Relaxed structures: Cd3Mg4O7

A uniaxial stress strained Cd3Mg4O7 along [010]. Positive strain is tensile. Indices refer to the conventional cell of the ordered crystal (Imm2). On the cubic axes of the simpler crystal in which Mg and Cd aren't told apart, [010] is of the type <110>. The atoms and the rest of the lattice relaxed, so that the only stress is the imposed one.

Cd3Mg4O7 (Imm2), relaxed in LDA (CP2K):
{"group": "Imm2", "cell": {"a": 3.328, "b": 23.479, "c": 4.784}, "sites": [["Cd", "2b", 0, 0.5, 0.9989], ["Cd", "4d", 0, 0.3532, 0.0047], ["Mg", "4d", 0, 0.072, 0.9972], ["Mg", "4d", 0, 0.2155, 0.003], ["O", "2a", 0, 0, 0.2081], ["O", "4d", 0, 0.1433, 0.2121], ["O", "4d", 0, 0.2783, 0.2778], ["O", "4d", 0, 0.427, 0.2766]]}

Cd3Mg4O7 (Imm2), -1% uniaxial strain along [010], relaxed in r2SCAN (VASP):
{"group": "Imm2", "cell": {"a": 3.335, "b": 23.35, "c": 4.874}, "sites": [["Cd", "2b", 0, 0.5, 0.0032], ["Cd", "4d", 0, 0.3527, 0.9967], ["Mg", "4d", 0, 0.072, 0.0043], ["Mg", "4d", 0, 0.2156, 0.9956], ["O", "2a", 0, 0, 0.7952], ["O", "4d", 0, 0.1432, 0.7906], ["O", "4d", 0, 0.2775, 0.7181], ["O", "4d", 0, 0.4269, 0.7205]]}

Cd3Mg4O7 (Imm2), -1% uniaxial strain along [010], relaxed in PBEsol (VASP):
{"group": "Imm2", "cell": {"a": 3.346, "b": 23.397, "c": 4.848}, "sites": [["Cd", "2b", 0, 0.5, 0.0025], ["Cd", "4d", 0, 0.3529, 0.9967], ["Mg", "4d", 0, 0.072, 0.0037], ["Mg", "4d", 0, 0.2155, 0.9971], ["O", "2a", 0, 0, 0.7926], ["O", "4d", 0, 0.1433, 0.7885], ["O", "4d", 0, 0.2779, 0.7201], ["O", "4d", 0, 0.4269, 0.7214]]}

Cd3Mg4O7 (Imm2), -1% uniaxial strain along [010], relaxed in LDA (CP2K):
{"group": "Imm2", "cell": {"a": 3.321, "b": 23.244, "c": 4.828}, "sites": [["Cd", "2a", 0, 0, 0.9976], ["Cd", "4d", 0, 0.1468, 0.0034], ["Mg", "4d", 0, 0.2845, 0.0027], ["Mg", "4d", 0, 0.4281, 0.9965], ["O", "2b", 0, 0.5, 0.2094], ["O", "4d", 0, 0.073, 0.2772], ["O", "4d", 0, 0.2218, 0.2783], ["O", "4d", 0, 0.3568, 0.2133]]}

Cd3Mg4O7 (Imm2), -0.5% uniaxial strain along [010], relaxed in r2SCAN (VASP):
{"group": "Imm2", "cell": {"a": 3.338, "b": 23.467, "c": 4.853}, "sites": [["Cd", "2b", 0, 0.5, 0.9975], ["Cd", "4d", 0, 0.3527, 0.0039], ["Mg", "4d", 0, 0.072, 0.9962], ["Mg", "4d", 0, 0.2156, 0.0045], ["O", "2a", 0, 0, 0.2042], ["O", "4d", 0, 0.1432, 0.2087], ["O", "4d", 0, 0.2775, 0.2817], ["O", "4d", 0, 0.4268, 0.2792]]}

Cd3Mg4O7 (Imm2), -0.5% uniaxial strain along [010], relaxed in PBEsol (VASP):
{"group": "Imm2", "cell": {"a": 3.349, "b": 23.515, "c": 4.826}, "sites": [["Cd", "2a", 0, 0, 0.9981], ["Cd", "4d", 0, 0.1471, 0.0039], ["Mg", "4d", 0, 0.2845, 0.0031], ["Mg", "4d", 0, 0.428, 0.9967], ["O", "2b", 0, 0.5, 0.2067], ["O", "4d", 0, 0.0731, 0.2783], ["O", "4d", 0, 0.222, 0.2797], ["O", "4d", 0, 0.3567, 0.2109]]}

Cd3Mg4O7 (Imm2), -0.5% uniaxial strain along [010], relaxed in LDA (CP2K):
{"group": "Imm2", "cell": {"a": 3.324, "b": 23.362, "c": 4.806}, "sites": [["Cd", "2a", 0, 0, 0.0017], ["Cd", "4d", 0, 0.1468, 0.996], ["Mg", "4d", 0, 0.2845, 0.9971], ["Mg", "4d", 0, 0.4281, 0.0031], ["O", "2b", 0, 0.5, 0.7912], ["O", "4d", 0, 0.073, 0.7231], ["O", "4d", 0, 0.2218, 0.7219], ["O", "4d", 0, 0.3567, 0.7873]]}

Cd3Mg4O7 (Imm2), +0.5% uniaxial strain along [010], relaxed in r2SCAN (VASP):
{"group": "Imm2", "cell": {"a": 3.345, "b": 23.703, "c": 4.809}, "sites": [["Cd", "2a", 0, 0, 0.9988], ["Cd", "4d", 0, 0.1473, 0.0052], ["Mg", "4d", 0, 0.2844, 0.0048], ["Mg", "4d", 0, 0.428, 0.9969], ["O", "2b", 0, 0.5, 0.2028], ["O", "4d", 0, 0.0732, 0.2787], ["O", "4d", 0, 0.2224, 0.2812], ["O", "4d", 0, 0.3567, 0.2074]]}

Cd3Mg4O7 (Imm2), +0.5% uniaxial strain along [010], relaxed in PBEsol (VASP):
{"group": "Imm2", "cell": {"a": 3.355, "b": 23.751, "c": 4.781}, "sites": [["Cd", "2b", 0, 0.5, 0.9994], ["Cd", "4d", 0, 0.3529, 0.0052], ["Mg", "4d", 0, 0.072, 0.9975], ["Mg", "4d", 0, 0.2155, 0.0035], ["O", "2a", 0, 0, 0.2053], ["O", "4d", 0, 0.1434, 0.2095], ["O", "4d", 0, 0.278, 0.2791], ["O", "4d", 0, 0.4269, 0.2777]]}

Cd3Mg4O7 (Imm2), +0.5% uniaxial strain along [010], relaxed in LDA (CP2K):
{"group": "Imm2", "cell": {"a": 3.331, "b": 23.596, "c": 4.761}, "sites": [["Cd", "2a", 0, 0, 0.9996], ["Cd", "4d", 0, 0.1469, 0.0054], ["Mg", "4d", 0, 0.2845, 0.0032], ["Mg", "4d", 0, 0.428, 0.9976], ["O", "2b", 0, 0.5, 0.2074], ["O", "4d", 0, 0.073, 0.2763], ["O", "4d", 0, 0.2217, 0.2776], ["O", "4d", 0, 0.3567, 0.2115]]}

Cd3Mg4O7 (Imm2), +1% uniaxial strain along [010], relaxed in r2SCAN (VASP):
{"group": "Imm2", "cell": {"a": 3.348, "b": 23.821, "c": 4.786}, "sites": [["Cd", "2b", 0, 0.5, 0.0005], ["Cd", "4d", 0, 0.3527, 0.9941], ["Mg", "4d", 0, 0.0721, 0.0027], ["Mg", "4d", 0, 0.2156, 0.995], ["O", "2a", 0, 0, 0.7979], ["O", "4d", 0, 0.1434, 0.7933], ["O", "4d", 0, 0.2776, 0.7191], ["O", "4d", 0, 0.4268, 0.7216]]}

Cd3Mg4O7 (Imm2), +1% uniaxial strain along [010], relaxed in PBEsol (VASP):
{"group": "Imm2", "cell": {"a": 3.359, "b": 23.869, "c": 4.758}, "sites": [["Cd", "2a", 0, 0, 0.0001], ["Cd", "4d", 0, 0.1471, 0.0059], ["Mg", "4d", 0, 0.2845, 0.0037], ["Mg", "4d", 0, 0.428, 0.9979], ["O", "2b", 0, 0.5, 0.2046], ["O", "4d", 0, 0.0731, 0.2775], ["O", "4d", 0, 0.222, 0.2788], ["O", "4d", 0, 0.3566, 0.2089]]}

Cd3Mg4O7 (Imm2), +1% uniaxial strain along [010], relaxed in LDA (CP2K):
{"group": "Imm2", "cell": {"a": 3.335, "b": 23.714, "c": 4.737}, "sites": [["Cd", "2a", 0, 0, 0.0002], ["Cd", "4d", 0, 0.1469, 0.006], ["Mg", "4d", 0, 0.2845, 0.0034], ["Mg", "4d", 0, 0.428, 0.9979], ["O", "2b", 0, 0.5, 0.2067], ["O", "4d", 0, 0.073, 0.276], ["O", "4d", 0, 0.2217, 0.2774], ["O", "4d", 0, 0.3566, 0.2108]]}

Cd3Mg4O7 (Imm2), +1% uniaxial strain along [010], other dimensions held, relaxed in r2SCAN (VASP):
{"group": "Imm2", "cell": {"a": 3.342, "b": 23.821, "c": 4.831}, "sites": [["Cd", "2b", 0, 0.5, 0.9997], ["Cd", "4d", 0, 0.3528, 0.0058], ["Mg", "4d", 0, 0.072, 0.9976], ["Mg", "4d", 0, 0.2156, 0.0052], ["O", "2a", 0, 0, 0.2028], ["O", "4d", 0, 0.1434, 0.2071], ["O", "4d", 0, 0.2776, 0.2801], ["O", "4d", 0, 0.4269, 0.278]]}

Cd3Mg4O7 (Imm2), +1% uniaxial strain along [010], other dimensions held, relaxed in PBEsol (VASP):
{"group": "Imm2", "cell": {"a": 3.352, "b": 23.869, "c": 4.804}, "sites": [["Cd", "2b", 0, 0.5, 0.0004], ["Cd", "4d", 0, 0.353, 0.0059], ["Mg", "4d", 0, 0.072, 0.9981], ["Mg", "4d", 0, 0.2155, 0.0039], ["O", "2a", 0, 0, 0.2053], ["O", "4d", 0, 0.1434, 0.2093], ["O", "4d", 0, 0.2781, 0.278], ["O", "4d", 0, 0.4269, 0.2771]]}

Cd3Mg4O7 (Imm2), +1% uniaxial strain along [010], other dimensions held, relaxed in LDA (CP2K):
{"group": "Imm2", "cell": {"a": 3.328, "b": 23.714, "c": 4.784}, "sites": [["Cd", "2a", 0, 0, 0.0006], ["Cd", "4d", 0, 0.1468, 0.0061], ["Mg", "4d", 0, 0.2845, 0.0035], ["Mg", "4d", 0, 0.428, 0.9982], ["O", "2b", 0, 0.5, 0.2074], ["O", "4d", 0, 0.073, 0.2755], ["O", "4d", 0, 0.2217, 0.2765], ["O", "4d", 0, 0.3566, 0.2112]]}
